Relaxed structures: Pt3Cu2

In Pt3Cu2, every Pt atom was replaced by Ru, Pd or Au. Each began in the structure of Pt3Cu2, and the atoms and the lattice relaxed within its symmetry.

Ru3Cu2 (R-3m), relaxed in PBEsol:
{"group": "R-3m", "cell": {"a": 2.637, "c": 31.976}, "sites": [["Cu", "6c", 0, 0, 0.3996], ["Ru", "3a", 0, 0, 0], ["Ru", "6c", 0, 0, 0.1988]]}

Ru3Cu2 (R-3m), relaxed in HSE06:
{"group": "R-3m", "cell": {"a": 2.635, "c": 32.484}, "sites": [["Cu", "6c", 0, 0, 0.3998], ["Ru", "3a", 0, 0, 0], ["Ru", "6c", 0, 0, 0.1977]]}

Pd3Cu2 (R-3m), relaxed in r2SCAN:
{"group": "R-3m", "cell": {"a": 2.714, "c": 32.2}, "sites": [["Cu", "6c", 0, 0, 0.3987], ["Pd", "3a", 0, 0, 0], ["Pd", "6c", 0, 0, 0.2031]]}

Pd3Cu2 (R-3m), relaxed in PBEsol:
{"group": "R-3m", "cell": {"a": 2.691, "c": 32.068}, "sites": [["Cu", "6c", 0, 0, 0.3988], ["Pd", "3a", 0, 0, 0], ["Pd", "6c", 0, 0, 0.2028]]}

Pd3Cu2 (R-3m), relaxed in HSE06:
{"group": "R-3m", "cell": {"a": 2.723, "c": 32.466}, "sites": [["Cu", "6c", 0, 0, 0.3988], ["Pd", "3a", 0, 0, 0], ["Pd", "6c", 0, 0, 0.2029]]}

Au3Cu2 (R-3m), relaxed in r2SCAN:
{"group": "R-3m", "cell": {"a": 2.87, "c": 32.423}, "sites": [["Au", "3a", 0, 0, 0], ["Au", "6c", 0, 0, 0.205], ["Cu", "6c", 0, 0, 0.3977]]}

Au3Cu2 (R-3m), relaxed in PBEsol:
{"group": "R-3m", "cell": {"a": 2.83, "c": 32.488}, "sites": [["Au", "3a", 0, 0, 0], ["Au", "6c", 0, 0, 0.2045], ["Cu", "6c", 0, 0, 0.398]]}

Au3Cu2 (R-3m), relaxed in HSE06:
{"group": "R-3m", "cell": {"a": 2.871, "c": 32.856}, "sites": [["Au", "3a", 0, 0, 0], ["Au", "6c", 0, 0, 0.2043], ["Cu", "6c", 0, 0, 0.3982]]}

Au3Cu2 (R-3m), held on the lattice of Pt3Cu2, relaxed in r2SCAN:
{"group": "R-3m", "cell": {"a": 2.721, "c": 32.67}, "sites": [["Au", "3a", 0, 0, 0], ["Au", "6c", 0, 0, 0.2046], ["Cu", "6c", 0, 0, 0.3979]]}

Au3Cu2 (R-3m), held on the lattice of Pt3Cu2, relaxed in PBEsol:
{"group": "R-3m", "cell": {"a": 2.706, "c": 32.494}, "sites": [["Au", "3a", 0, 0, 0], ["Au", "6c", 0, 0, 0.2043], ["Cu", "6c", 0, 0, 0.3981]]}

Au3Cu2 (R-3m), held on the lattice of Pt3Cu2, relaxed in HSE06:
{"group": "R-3m", "cell": {"a": 2.713, "c": 33.019}, "sites": [["Au", "3a", 0, 0, 0], ["Au", "6c", 0, 0, 0.2043], ["Cu", "6c", 0, 0, 0.398]]}
